Relaxed structures: Cr5MnRh6

Films of Cr5MnRh6 with (010) faces were cut to different thicknesses. Each has the bulk's composition, and bare surfaces. Indices refer to the conventional cell of the ordered crystal (Cmmm). On the tetragonal axes of the simpler crystal in which Cr and Mn aren't told apart, (010) is of the type {110}. The in-plane lattice was held at the bulk's, and all atoms relaxed.

The (010) surface of Cr5MnRh6 (Cmmm), 5.6 Å film, spin-polarized, not the ground state, relaxed in PBEsol (doubtful):
12
Lattice="7.2256 0 0 0 3.724 0 0 0 16.7762" pbc="T T F"
Cr 3.613 0 6.325
Rh 1.773 1.862 6.514
Rh 5.452 1.862 6.514
Cr 0 0 6.723
Rh 1.919 0 8.388
Rh 5.307 0 8.388
Cr 0 1.862 8.388
Mn 3.613 1.862 8.388
Cr 0 0 10.053
Rh 1.773 1.862 10.262
Rh 5.452 1.862 10.262
Cr 3.613 0 10.451

The (010) surface of Cr5MnRh6 (Cmmm), 11.3 Å film, spin-polarized, not the ground state, relaxed in PBEsol (doubtful):
24
Lattice="7.2256 0 0 0 3.724 0 0 0 22.4121" pbc="T T F"
Cr 3.613 0 6.48
Rh 1.825 1.862 6.531
Rh 5.401 1.862 6.531
Cr 0 0 6.64
Rh 1.791 0 8.409
Rh 5.434 0 8.409
Cr 0 1.862 8.379
Mn 3.613 1.862 8.482
Cr 0 0 10.24
Cr 3.613 0 10.207
Rh 1.782 1.862 10.281
Rh 5.443 1.862 10.281
Rh 1.782 0 12.131
Rh 5.443 0 12.131
Cr 0 1.862 12.173
Cr 3.613 1.862 12.205
Mn 3.613 0 13.93
Cr 0 0 14.033
Rh 1.791 1.862 14.003
Rh 5.434 1.862 14.003
Cr 0 1.862 15.772
Rh 1.825 0 15.881
Rh 5.401 0 15.881
Cr 3.613 1.862 15.932

The (010) surface of Cr5MnRh6 (Cmmm), 16.9 Å film, spin-polarized, not the ground state, relaxed in PBEsol (doubtful):
36
Lattice="7.2256 0 0 0 3.724 0 0 0 28.0481" pbc="T T F"
Cr 3.613 0 6.453
Rh 1.799 1.862 6.516
Rh 5.426 1.862 6.516
Cr 0 0 6.636
Rh 1.778 0 8.396
Rh 5.448 0 8.396
Cr 0 1.862 8.355
Mn 3.613 1.862 8.483
Cr 0 0 10.249
Cr 3.613 0 10.293
Rh 1.756 1.862 10.263
Rh 5.469 1.862 10.263
Rh 1.779 0 12.141
Rh 5.447 0 12.141
Cr 3.613 1.862 12.147
Cr 0 1.862 12.152
Cr 0 0 14.024
Mn 3.613 0 14.024
Rh 1.786 1.862 14.024
Rh 5.44 1.862 14.024
Rh 1.779 0 15.907
Rh 5.447 0 15.907
Cr 0 1.862 15.896
Cr 3.613 1.862 15.901
Cr 0 0 17.799
Cr 3.613 0 17.755
Rh 1.756 1.862 17.785
Rh 5.469 1.862 17.785
Mn 3.613 1.862 19.565
Rh 1.778 0 19.652
Rh 5.448 0 19.652
Cr 0 1.862 19.693
Cr 0 0 21.412
Rh 1.799 1.862 21.532
Rh 5.426 1.862 21.532
Cr 3.613 0 21.595
